Relaxed structures: Sb4S3SeTe2

Shear strain was applied to Sb4S3SeTe2 between [11-20] and [1-100]. The strain is the decrease of the right angle between them, in hundredths of a radian. Indices refer to the conventional cell of the ordered crystal (R3m). Only the atoms relaxed in the strained cells.

Sb4S3SeTe2 (R3m), relaxed in r2SCAN+D3(BJ):
{"group": "R3m", "cell": {"a": 4.041, "c": 57.804}, "sites": [["S", "3a", 0, 0, 0.6102], ["S", "3a", 0, 0, 0.8964], ["S", "3a", 0, 0, 0.9969], ["Sb", "3a", 0, 0, 0.2069], ["Sb", "3a", 0, 0, 0.2999], ["Sb", "3a", 0, 0, 0.693], ["Sb", "3a", 0, 0, 0.8017], ["Se", "3a", 0, 0, 0.3866], ["Te", "3a", 0, 0, 0.1039], ["Te", "3a", 0, 0, 0.5046]]}

Sb4S3SeTe2 (R3m), relaxed in r2SCAN+D3(BJ)-ATM:
{"group": "R3m", "cell": {"a": 4.045, "c": 58.112}, "sites": [["S", "3a", 0, 0, 0.6105], ["S", "3a", 0, 0, 0.8961], ["S", "3a", 0, 0, 0.9969], ["Sb", "3a", 0, 0, 0.2067], ["Sb", "3a", 0, 0, 0.3], ["Sb", "3a", 0, 0, 0.693], ["Sb", "3a", 0, 0, 0.8018], ["Se", "3a", 0, 0, 0.3864], ["Te", "3a", 0, 0, 0.1041], ["Te", "3a", 0, 0, 0.5045]]}

Sb4S3SeTe2 (R3m), +1.8% shear strain between [11-20] and [1-100], relaxed in r2SCAN+D3(BJ):
10
Lattice="-2.0522 -3.5181 0 -1.9892 3.4818 0 2.0312 1.1848 -19.2668" pbc="T T T"
S -1.995 1.145 -19.087
Sb 0.099 0.029 -17.332
S 0.066 2.336 -16.002
S -2.06 1.139 -13.279
Sb -0.085 -0.008 -11.959
Te -0.013 2.324 -9.898
Sb -2.036 1.141 -7.803
Te -0.003 -0.009 -6.003
Se -2.031 -1.185 -3.079
Sb -1.972 1.162 -1.525

Sb4S3SeTe2 (R3m), +1.8% shear strain between [11-20] and [1-100], relaxed in rVV10:
10
Lattice="-2.0996 -3.5995 0 -2.0352 3.5623 0 2.0782 1.2122 -19.1673" pbc="T T T"
S -2.047 1.173 -18.982
Sb 0.063 0.016 -17.183
S 0.055 2.39 -15.838
S -2.092 1.17 -13.311
Sb -0.066 -0.006 -11.971
Te 0.002 2.382 -9.86
Sb -2.072 1.17 -7.711
Te 0.007 -0.005 -5.884
Se -2.08 -1.211 -3.133
Sb -2.032 1.184 -1.547

Sb4S3SeTe2 (R3m), +1.8% shear strain between [11-20] and [1-100], relaxed in r2SCAN+D3(BJ)-ATM:
10
Lattice="-2.0542 -3.5216 0 -1.9912 3.4852 0 2.0332 1.186 -19.3702" pbc="T T T"
S -1.997 1.146 -19.193
Sb 0.108 0.037 -17.436
S 0.068 2.34 -16.105
S -2.065 1.137 -13.329
Sb -0.089 -0.011 -12.01
Te -0.016 2.324 -9.947
Sb -2.04 1.139 -7.851
Te -0.005 -0.012 -6.051
Se -2.033 -1.185 -3.084
Sb -1.97 1.168 -1.53

Sb4S3SeTe2 (R3m), +3.6% shear strain between [11-20] and [1-100], relaxed in r2SCAN+D3(BJ):
10
Lattice="-2.0837 -3.5363 0 -1.9577 3.4636 0 2.0417 1.203 -19.2668" pbc="T T T"
S -1.971 1.133 -19.094
Sb 0.185 0.091 -17.338
S 0.129 2.352 -16.002
S -2.094 1.098 -13.274
Sb -0.158 -0.041 -11.953
Te -0.02 2.299 -9.892
Sb -2.044 1.095 -7.798
Te -0.001 -0.033 -5.999
Se -2.047 -1.191 -3.085
Sb -1.936 1.182 -1.532

Sb4S3SeTe2 (R3m), +3.6% shear strain between [11-20] and [1-100], relaxed in rVV10:
10
Lattice="-2.1319 -3.6181 0 -2.003 3.5436 0 2.0889 1.2308 -19.1673" pbc="T T T"
S -2.034 1.147 -18.986
Sb 0.136 0.061 -17.189
S 0.108 2.397 -15.842
S -2.119 1.137 -13.306
Sb -0.126 -0.021 -11.966
Te 0.004 2.369 -9.855
Sb -2.074 1.139 -7.708
Te 0.013 -0.018 -5.882
Se -2.098 -1.229 -3.136
Sb -1.997 1.187 -1.552

Sb4S3SeTe2 (R3m), +3.6% shear strain between [11-20] and [1-100], relaxed in r2SCAN+D3(BJ)-ATM:
10
Lattice="-2.0858 -3.5398 0 -1.9596 3.467 0 2.0437 1.2042 -19.3702" pbc="T T T"
S -1.971 1.134 -19.2
Sb 0.199 0.102 -17.44
S 0.135 2.357 -16.104
S -2.102 1.095 -13.326
Sb -0.167 -0.046 -12.004
Te -0.025 2.297 -9.941
Sb -2.051 1.092 -7.846
Te -0.005 -0.038 -6.047
Se -2.047 -1.191 -3.09
Sb -1.932 1.19 -1.537

Sb4S3SeTe2 (R3m), +5.4% shear strain between [11-20] and [1-100], relaxed in r2SCAN+D3(BJ):
10
Lattice="-2.1152 -3.5545 0 -1.9262 3.4454 0 2.0522 1.2212 -19.2668" pbc="T T T"
S -1.943 1.124 -19.1
Sb 0.262 0.145 -17.341
S 0.195 2.37 -16
S -2.13 1.06 -13.271
Sb -0.228 -0.077 -11.948
Te -0.027 2.276 -9.885
Sb -2.051 1.05 -7.794
Te 0.001 -0.056 -5.997
Se -2.059 -1.195 -3.092
Sb -1.903 1.198 -1.539

Sb4S3SeTe2 (R3m), +5.4% shear strain between [11-20] and [1-100], relaxed in rVV10:
10
Lattice="-2.1641 -3.6367 0 -1.9707 3.525 0 2.0996 1.2494 -19.1673" pbc="T T T"
S -2.005 1.137 -18.991
Sb 0.222 0.127 -17.192
S 0.176 2.42 -15.84
S -2.159 1.092 -13.302
Sb -0.203 -0.065 -11.961
Te -0.007 2.34 -9.849
Sb -2.092 1.087 -7.705
Te 0.005 -0.046 -5.881
Se -2.101 -1.228 -3.142
Sb -1.949 1.212 -1.559

Sb4S3SeTe2 (R3m), +5.4% shear strain between [11-20] and [1-100], relaxed in r2SCAN+D3(BJ)-ATM:
10
Lattice="-2.1173 -3.5581 0 -1.9281 3.4488 0 2.0542 1.2224 -19.3702" pbc="T T T"
S -1.942 1.126 -19.206
Sb 0.275 0.154 -17.444
S 0.201 2.376 -16.102
S -2.138 1.057 -13.323
Sb -0.237 -0.082 -11.999
Te -0.032 2.274 -9.934
Sb -2.058 1.046 -7.842
Te -0.002 -0.06 -6.045
Se -2.059 -1.194 -3.097
Sb -1.899 1.206 -1.545
